Relaxed structures: NbWS4

One point defect at a time was put into NbWS4: S vacancy (site 7 of 8); W-on-Nb antisite (site 2 of 2); Nb-on-W antisite (site 1 of 2). The perfect cell has 36 atoms. Its lattice was held, and the atoms relaxed.

NbWS4 (R3m), relaxed in r2SCAN+D3(BJ):
{"group": "R3m", "cell": {"a": 3.248, "c": 72.996}, "sites": [["Nb", "3a", 0, 0, 0.0001], ["Nb", "3a", 0, 0, 0.7502], ["S", "3a", 0, 0, 0.0619], ["S", "3a", 0, 0, 0.1053], ["S", "3a", 0, 0, 0.3117], ["S", "3a", 0, 0, 0.3551], ["S", "3a", 0, 0, 0.5626], ["S", "3a", 0, 0, 0.6045], ["S", "3a", 0, 0, 0.8125], ["S", "3a", 0, 0, 0.8545], ["W", "3a", 0, 0, 0.2502], ["W", "3a", 0, 0, 0.5002]]}

NbWS4 (R3m), relaxed in rVV10:
{"group": "R3m", "cell": {"a": 3.292, "c": 73.444}, "sites": [["Nb", "3a", 0, 0, 0], ["Nb", "3a", 0, 0, 0.2497], ["S", "3a", 0, 0, 0.1453], ["S", "3a", 0, 0, 0.1876], ["S", "3a", 0, 0, 0.3954], ["S", "3a", 0, 0, 0.4377], ["S", "3a", 0, 0, 0.6449], ["S", "3a", 0, 0, 0.6885], ["S", "3a", 0, 0, 0.8945], ["S", "3a", 0, 0, 0.9381], ["W", "3a", 0, 0, 0.4998], ["W", "3a", 0, 0, 0.7499]]}

A neutral S vacancy (site 7 of 8) in NbWS4 (R3m), 36-atom cell, relaxed in r2SCAN+D3(BJ):
35
Lattice="0 5.6249 0 4.8713 2.8124 0 -1.6238 -0.9375 -24.332" pbc="T T T"
Nb 0.001 1.875 -24.329
Nb -1.624 4.686 -24.329
Nb 1.622 4.688 -24.329
S -0.003 0.002 -22.744
S 1.627 2.814 -22.745
S 3.247 5.621 -22.744
S 1.625 0.938 -19.789
S 0.001 3.751 -19.789
W -0.001 0.002 -18.262
W 1.627 2.814 -18.262
W 3.249 5.623 -18.262
S 3.249 3.751 -16.782
S 1.625 0.938 -16.724
S 0.001 3.751 -16.724
S -0.001 1.875 -13.719
S 3.248 1.876 -13.719
S 1.625 4.687 -13.719
W 1.624 0.938 -12.188
W 0 3.75 -12.188
W 3.248 3.75 -12.187
S 0 1.875 -10.655
S 3.248 1.875 -10.655
S 1.624 4.688 -10.655
S -0.001 -0.001 -7.682
S 1.623 2.812 -7.682
S 3.247 5.624 -7.682
Nb -0.001 1.874 -6.097
Nb 3.247 1.874 -6.097
Nb 1.623 4.687 -6.097
S -0.001 -0.001 -4.519
S 1.623 2.812 -4.519
S 3.247 5.624 -4.519
S 1.623 0.938 -1.576
S 0 3.749 -1.576
S 3.248 3.75 -1.576

A neutral S vacancy (site 7 of 8) in NbWS4 (R3m), 36-atom cell, relaxed in rVV10:
35
Lattice="0 5.7026 0 4.9386 2.8513 0 -1.6462 -0.9504 -24.4813" pbc="T T T"
Nb 0.001 1.902 -24.466
Nb 1.644 4.753 -24.466
Nb 3.292 7.601 -24.466
S -0.004 0.002 -22.86
S 1.65 2.853 -22.861
S 3.292 5.698 -22.86
S 1.649 0.952 -19.924
S 0.002 3.803 -19.924
W 0.002 0.001 -18.372
W 1.649 2.853 -18.372
W 3.295 5.704 -18.372
S 3.295 3.803 -16.869
S 1.648 0.952 -16.808
S 0.002 3.803 -16.808
S -0.001 1.9 -13.827
S 3.292 1.902 -13.827
S 1.647 4.752 -13.827
W 1.646 0.95 -12.272
W 0 3.802 -12.272
W 3.292 3.802 -12.271
S 0 1.901 -10.715
S 3.292 1.901 -10.715
S 1.646 4.752 -10.715
S -0.002 -0.001 -7.747
S 1.645 2.85 -7.747
S 3.291 5.702 -7.747
Nb -0.002 1.9 -6.14
Nb 3.291 1.9 -6.14
Nb 1.645 4.751 -6.14
S -0.002 -0.001 -4.54
S 1.644 2.85 -4.54
S 3.291 5.702 -4.54
S 1.645 0.951 -1.586
S 0 3.801 -1.586
S 3.293 3.802 -1.586

A neutral W-on-Nb antisite (site 2 of 2) in NbWS4 (R3m), 36-atom cell, relaxed in r2SCAN+D3(BJ):
36
Lattice="0 5.6249 0 4.8713 2.8124 0 -1.6238 -0.9375 -24.332" pbc="T T T"
S 1.624 2.852 -22.784
S 0.034 5.605 -22.784
S 3.214 5.605 -22.784
S 1.624 0.938 -19.806
S 0 3.75 -19.806
S 3.249 3.75 -19.806
W 0.001 0 -18.273
W 1.624 2.813 -18.273
W 3.248 5.625 -18.273
S 1.624 0.938 -16.742
S 0 3.75 -16.742
S 3.248 3.75 -16.742
S 0 1.875 -13.706
S 3.247 1.875 -13.706
S 1.624 4.687 -13.706
W 1.623 0.937 -12.174
W 0 3.75 -12.174
W 3.247 3.75 -12.174
S 0 1.875 -10.642
S 3.247 1.875 -10.642
S 1.623 4.687 -10.642
S -0.001 0 -7.672
S 1.623 2.812 -7.672
S 3.247 5.624 -7.672
Nb -0.001 1.874 -6.087
Nb 3.247 1.875 -6.087
Nb 1.623 4.687 -6.087
S -0.001 0 -4.509
S 1.623 2.812 -4.509
S 3.247 5.624 -4.509
S -0.035 3.729 -1.568
S 3.248 3.791 -1.568
S 1.66 6.542 -1.568
Nb 0 0 -0.01
Nb 1.624 2.813 -0.01
W 3.248 5.625 -0.009

A neutral W-on-Nb antisite (site 2 of 2) in NbWS4 (R3m), 36-atom cell, relaxed in rVV10:
36
Lattice="0 5.7026 0 4.9386 2.8513 0 -1.6462 -0.9504 -24.4813" pbc="T T T"
S 1.647 2.889 -22.905
S 0.033 5.684 -22.905
S 3.26 5.684 -22.905
S 1.647 0.951 -19.934
S 0.001 3.802 -19.934
S 3.294 3.802 -19.934
W 0.001 0 -18.377
W 1.647 2.852 -18.377
W 3.293 5.703 -18.377
S 1.647 0.951 -16.822
S 0.001 3.802 -16.822
S 3.293 3.802 -16.822
S 0 1.901 -13.811
S 3.292 1.901 -13.811
S 1.646 4.752 -13.811
W 1.646 0.95 -12.255
W 0 3.802 -12.255
W 3.292 3.802 -12.255
S 0 1.901 -10.699
S 3.292 1.901 -10.699
S 1.646 4.752 -10.699
S -0.001 -0.001 -7.739
S 1.645 2.851 -7.739
S 3.291 5.702 -7.739
Nb -0.001 1.9 -6.132
Nb 3.291 1.9 -6.132
Nb 1.645 4.751 -6.132
S -0.001 -0.001 -4.532
S 1.645 2.851 -4.532
S 3.291 5.702 -4.533
S -0.034 3.782 -1.585
S 3.293 3.842 -1.585
S 1.681 6.633 -1.585
Nb 0 0 -0.005
Nb 1.647 2.852 -0.005
W 3.293 5.703 -0.004

A neutral Nb-on-W antisite (site 1 of 2) in NbWS4 (R3m), 36-atom cell, relaxed in r2SCAN+D3(BJ):
36
Lattice="0 5.6249 0 4.8713 2.8124 0 -1.6238 -0.9375 -24.332" pbc="T T T"
Nb -1.624 -0.938 -24.326
Nb 0 1.875 -24.326
Nb 1.624 4.687 -24.326
S 0 0 -22.745
S 1.624 2.813 -22.745
S 3.248 5.625 -22.745
S 1.587 0.96 -19.795
S 3.249 3.706 -19.795
S 0.039 3.773 -19.795
W 0.001 0.001 -18.255
W 1.625 2.813 -18.255
Nb 3.249 5.625 -18.257
S 1.589 0.959 -16.719
S 3.249 3.709 -16.719
S 0.037 3.771 -16.719
S 0 1.875 -13.728
S 3.247 1.875 -13.728
S 1.624 4.688 -13.728
W 1.623 0.937 -12.196
W 0 3.75 -12.196
W 3.247 3.75 -12.196
S -0.001 1.875 -10.665
S 3.247 1.875 -10.665
S 1.623 4.687 -10.665
S -0.001 -0.001 -7.683
S 1.623 2.812 -7.683
S 3.247 5.624 -7.683
Nb -0.001 1.875 -6.098
Nb 3.247 1.874 -6.098
Nb 1.623 4.687 -6.098
S -0.001 -0.001 -4.519
S 1.623 2.812 -4.519
S 3.247 5.624 -4.519
S 1.624 0.938 -1.577
S 0 3.75 -1.577
S 3.248 3.75 -1.577

A neutral Nb-on-W antisite (site 1 of 2) in NbWS4 (R3m), 36-atom cell, relaxed in rVV10:
36
Lattice="0 5.7026 0 4.9386 2.8513 0 -1.6462 -0.9504 -24.4813" pbc="T T T"
Nb -1.646 -0.951 -24.475
Nb 0 1.901 -24.475
Nb 1.646 4.752 -24.475
S 0 0 -22.873
S 1.646 2.851 -22.873
S 3.292 5.703 -22.873
S 1.611 0.973 -19.925
S 0.038 3.824 -19.925
S 3.294 3.76 -19.925
W 0.001 0.001 -18.361
W 1.648 2.852 -18.361
Nb 3.294 5.703 -18.363
S 1.613 0.971 -16.801
S 0.036 3.822 -16.801
S 3.294 3.763 -16.801
S 0 1.901 -13.825
S 3.293 1.901 -13.825
S 1.647 4.752 -13.825
W 1.646 0.951 -12.269
W 0 3.802 -12.269
W 3.292 3.801 -12.269
S 0 1.901 -10.715
S 3.292 1.901 -10.715
S 1.646 4.752 -10.714
S -0.001 -0.001 -7.75
S 1.645 2.85 -7.75
S 3.291 5.702 -7.749
Nb -0.001 1.9 -6.142
Nb 3.291 1.9 -6.142
Nb 1.645 4.751 -6.142
S -0.001 -0.001 -4.542
S 1.645 2.851 -4.542
S 3.291 5.702 -4.542
S 1.646 0.95 -1.599
S 0 3.802 -1.599
S 3.292 3.802 -1.599
